Ba3SiO5 (P-43m)

The starting structure is a calculated one from the Open Quantum Materials Database.

HSE06: hybrid DFT (VASP), gave the structure
G0W0@HSE06: many-body GW (VASP), at the HSE06 geometry
r2SCAN: meta-GGA DFT (VASP), relaxed for itself

Computing times, on virtual CPUs of a shared AMD EPYC server
Method | k-points | One run
HSE06 (VASP) | 3×3×3 | 6 min on 4 CPUs
r2SCAN (VASP) | 4×4×4 | 3.2 min on 1 CPU
M05 (VASP) | 3×3×3 | 4.7 min on 4 CPUs
G0W0@HSE06 (VASP) | 2×2×2 | 4.8 min on 16 CPUs
evGW0@r2SCAN (VASP) | 2×2×2 | 10 min on 8 CPUs
G0W0+BSE (VASP) | 5×5×5 | 12 min on 16 CPUs
One run is the wall time to compute the 9-atom cell from scratch, at fixed geometry with those k-points, plus any analysis of its bands, orbitals and charges, which differs between methods. Semilocal runs correct the energies, forces and stresses of HSE06 (VASP) for a coarse k-mesh, and a single run's time leaves them out. The time of a method with +BSE in its name includes its semilocal bands and screening, but not the run whose gap it borrows.

The G0W0@HSE06 gap is rough, as its basis and k-mesh aren't fully converged. The HSE06 k-mesh is coarse, which can put its gap about 0.05 eV off.

{"space_group": "P-43m (No. 215)", "abc_angstrom": [5.481, 5.481, 5.481], "angles": [90, 90, 90], "sites": [["O", "1b", 0.5, 0.5, 0.5], ["O", "4e", 0.1732, 0.1732, 0.1732], ["Si", "1a", 0, 0, 0], ["Ba", "3c", 0, 0.5, 0.5]]}

Ba has 6 O at 2.71 to 2.74 Å; Si has 4 O at 1.64 Å.

Property | HSE06 | G0W0@HSE06 | r2SCAN
Band gap (eV) | 4.44 | 4.91 | 3.44
Formation energy (eV/atom) | −2.958 | n/a | −3.111
Volume per atom (Å³) | 18.30 | n/a | 18.36
Harmonic-mean electron mass (m_e) | n/a | n/a | 0.429

In HSE06 the gap is direct; the valence edge is mainly O p; the conduction edge is mainly O s and Ba s. The self-consistent evGW0@r2SCAN in the program VASP gives a band gap of 4.66 eV. TASK in the program GPAW has no result, as it didn't converge within the allowed steps. TASK in the program GPAW has no result, as it didn't converge within the allowed steps. Excitons were added by the Bethe-Salpeter equation (G0W0+BSE, in VASP), on PBEsol bands moved rigidly to the gap of G0W0@HSE06. The equation's k-mesh and limited bands can put its refractive index 5% off, or 10% near the absorption edge. Too narrow a borrowed gap puts the excitons too low by as much, and an index too high. In G0W0+BSE, the mean refractive index at 589 nm is 1.91.

At 0 K, PBEsol in the program VASP finds it unstable, with imaginary vibration at the zone centre (down to 48i cm⁻¹).